Crystal record: Nb4CN3 (Pm-3m)

Nb4CN3 was built from HfC (Fm-3m) by replacing Hf by Nb, then replacing 75% of the C by N in an ordered pattern.

The geometry is from PBE (VASP, 520 eV cutoff) under symmetry constraints. Values from the machine-learned potential PET-OMat-S follow a separate relaxation.

Computing times, on virtual CPUs of a shared server
Method | k-points | One run
PBE (VASP) | 9×9×9 | 2.9 min on 1 CPU
PET-OMat-S | n/a | under 1 s on 1 CPU
One run is the wall time to compute the 8-atom cell from scratch, at fixed geometry with those k-points, plus any analysis of its bands, orbitals and charges, which differs between methods.

A machine-learned potential finds that this structure, once disturbed, distorts and gains at least 37 meV per atom. The density of states is a broadened average over interpolated bands, and can be 20% or more from the value at the Fermi level itself. The formation energy's elemental references include diamond-cubic C.

{"space_group": "Pm-3m (No. 221)", "abc_angstrom": [4.435, 4.435, 4.435], "angles": [90, 90, 90], "sites": [["N", "3c", 0, 0.5, 0.5], ["C", "1a", 0, 0, 0], ["Nb", "3d", 0, 0, 0.5], ["Nb", "1b", 0.5, 0.5, 0.5]]}

Method | Formation energy (eV/atom) | Volume per atom (Å³) | Bulk modulus (GPa) | Density of states within 0.4 eV of E_F (states/eV per atom)
PBE | −0.907 | 10.90 | n/a | 0.48
PET-OMat-S | −0.820 | 11.15 | 275 | n/a

It has no band gap in PBE, and the states at the Fermi level are mainly Nb d.

At 0 K, PBE finds it unstable, with imaginary vibration at the zone centre (down to 145i cm⁻¹).